Relaxed structures: MgAl6HfN8

In MgAl6HfN8, one N atom in 16 (site 2 of 4) was replaced by C, O or S. All runs used one cell of 32 atoms, in which the atoms and the lattice relaxed.

MgAl6HfN8 (C2/m), relaxed in r2SCAN (VASP):
{"group": "C2/m", "cell": {"a": 19.222, "b": 2.943, "c": 5.057, "beta": 94.77}, "sites": [["Al", "4i", 0.1284, 0, 0.383], ["Al", "4i", 0.129, 0.5, 0.8699], ["Al", "4i", 0.2492, 0.5, 0.2488], ["Hf", "2a", 0, 0, 0], ["Mg", "2d", 0, 0.5, 0.5], ["N", "4i", 0.0687, 0.5, 0.1893], ["N", "4i", 0.0703, 0, 0.6916], ["N", "4i", 0.1894, 0, 0.0643], ["N", "4i", 0.1895, 0.5, 0.5618]]}

MgAl6HfN8 (C2/m), relaxed in PBEsol (VASP):
{"group": "C2/m", "cell": {"a": 19.243, "b": 2.948, "c": 5.065, "beta": 94.8}, "sites": [["Al", "4i", 0.1283, 0, 0.3827], ["Al", "4i", 0.1288, 0.5, 0.8702], ["Al", "4i", 0.2493, 0.5, 0.249], ["Hf", "2a", 0, 0, 0], ["Mg", "2d", 0, 0.5, 0.5], ["N", "4i", 0.0685, 0.5, 0.189], ["N", "4i", 0.0702, 0, 0.6918], ["N", "4i", 0.1893, 0, 0.0643], ["N", "4i", 0.1895, 0.5, 0.5617]]}

O substituting for N (site 2 of 4) in MgAl6HfN8 (C2/m), 1 in 16, relaxed in r2SCAN (VASP):
32
Lattice="-0.4259 2.9157 5.0535 0.4259 2.9158 -5.0535 -9.664 -1.4578 -0.0468" pbc="T T T"
Hf 0.423 2.914 -5.047
N -1.068 2.915 -3.521
Al -6.989 1.458 -3.109
N -3.461 1.458 -2.9
Mg 0.204 1.457 -2.524
N -5.801 2.915 -2.219
Al -2.281 2.913 -1.95
N -8.19 1.457 -1.583
Al -4.712 1.458 -1.287
N -1.315 1.459 -1.014
N -1.304 4.373 -1.014
Al -7.165 0.041 -0.692
Al -7.164 2.875 -0.693
N -3.668 -0.012 -0.342
N -3.667 2.928 -0.34
Hf -0.024 2.918 0.019
N -6.023 1.458 0.298
O -6.008 4.374 0.298
Al -2.53 1.454 0.61
Al -2.546 4.377 0.614
N -8.334 -0.01 0.96
N -8.335 2.926 0.96
Al -4.909 0.037 1.262
Al -4.908 2.879 1.262
N -1.492 2.916 1.54
Al -7.361 1.458 1.9
N -3.853 1.458 2.171
Mg -0.22 1.459 2.529
N -6.227 2.917 2.834
Al -2.709 2.918 3.108
N -8.568 1.459 3.487
Al -5.09 1.457 3.725

O substituting for N (site 2 of 4) in MgAl6HfN8 (C2/m), 1 in 16, relaxed in PBEsol (VASP):
32
Lattice="-0.4297 2.921 5.0596 0.4298 2.9212 -5.0597 -9.673 -1.4607 -0.0402" pbc="T T T"
Hf 0.427 2.92 -5.054
N -1.064 2.92 -3.521
Al -6.993 1.46 -3.112
N -3.461 1.461 -2.897
Mg 0.206 1.46 -2.528
N -5.805 2.92 -2.221
Al -2.282 2.918 -1.948
N -8.201 1.46 -1.584
Al -4.715 1.461 -1.284
N -1.308 1.461 -1.006
N -1.297 4.381 -1.007
Al -7.177 0.04 -0.691
Al -7.176 2.881 -0.692
N -3.668 -0.012 -0.338
N -3.667 2.934 -0.336
Hf -0.022 2.923 0.017
N -6.031 1.461 0.3
O -6.019 4.382 0.303
Al -2.526 1.457 0.617
Al -2.541 4.385 0.62
N -8.351 -0.009 0.96
N -8.352 2.93 0.96
Al -4.915 0.037 1.267
Al -4.913 2.884 1.267
N -1.492 2.922 1.546
Al -7.371 1.461 1.905
N -3.856 1.46 2.179
Mg -0.222 1.462 2.531
N -6.235 2.922 2.838
Al -2.713 2.924 3.116
N -8.581 1.461 3.493
Al -5.099 1.46 3.734

S substituting for N (site 2 of 4) in MgAl6HfN8 (C2/m), 1 in 16, relaxed in r2SCAN (VASP):
32
Lattice="-0.4272 2.9603 5.1234 0.4274 2.9597 -5.123 -9.7922 -1.4804 -0.0555" pbc="T T T"
N -1.087 2.961 -3.572
Al -7.169 1.481 -3.125
N -3.459 1.48 -2.907
N -5.88 2.962 -2.256
Al -2.276 2.931 -1.957
N -8.333 1.48 -1.62
Al -4.788 1.48 -1.306
N -1.293 1.481 -1.02
N -1.316 4.439 -1.023
Al -7.319 0.094 -0.771
Al -7.319 2.867 -0.774
N -3.663 0.007 -0.356
N -3.665 2.951 -0.355
Hf -0.055 2.966 0.047
Hf -9.788 4.435 -0.05
N -6.101 1.479 0.299
S -6.11 4.439 0.305
Al -2.532 1.47 0.595
Al -2.581 4.449 0.625
N -8.502 0.008 0.967
N -8.502 2.952 0.969
Al -4.91 0.106 1.331
Al -4.903 2.854 1.328
N -1.526 2.958 1.558
Al -7.458 1.48 1.909
N -3.873 1.479 2.204
Mg -0.26 1.49 2.558
Mg -0.247 4.43 2.558
N -6.306 2.957 2.868
Al -2.709 2.989 3.174
N -8.726 1.48 3.503
Al -5.076 1.478 3.715

S substituting for N (site 2 of 4) in MgAl6HfN8 (C2/m), 1 in 16, relaxed in PBEsol (VASP):
32
Lattice="-0.4309 2.9646 5.1289 0.4312 2.9642 -5.1286 -9.8003 -1.4827 -0.0492" pbc="T T T"
N -1.082 2.965 -3.573
Al -7.173 1.483 -3.123
N -3.459 1.483 -2.905
N -5.886 2.966 -2.258
Al -2.276 2.936 -1.956
N -8.349 1.482 -1.62
Al -4.794 1.483 -1.305
N -1.285 1.483 -1.013
N -1.309 4.446 -1.015
Al -7.333 0.094 -0.767
Al -7.333 2.871 -0.769
N -3.664 0.007 -0.353
N -3.665 2.956 -0.352
Hf -0.053 2.97 0.045
Hf -9.796 4.442 -0.044
N -6.11 1.481 0.302
S -6.118 4.446 0.307
Al -2.528 1.472 0.6
Al -2.577 4.455 0.63
N -8.517 0.008 0.965
N -8.516 2.956 0.967
Al -4.912 0.105 1.335
Al -4.906 2.859 1.332
N -1.526 2.963 1.563
Al -7.464 1.482 1.915
N -3.87 1.481 2.213
Mg -0.262 1.493 2.56
Mg -0.249 4.436 2.559
N -6.315 2.961 2.871
Al -2.713 2.993 3.181
N -8.738 1.482 3.51
Al -5.083 1.48 3.722
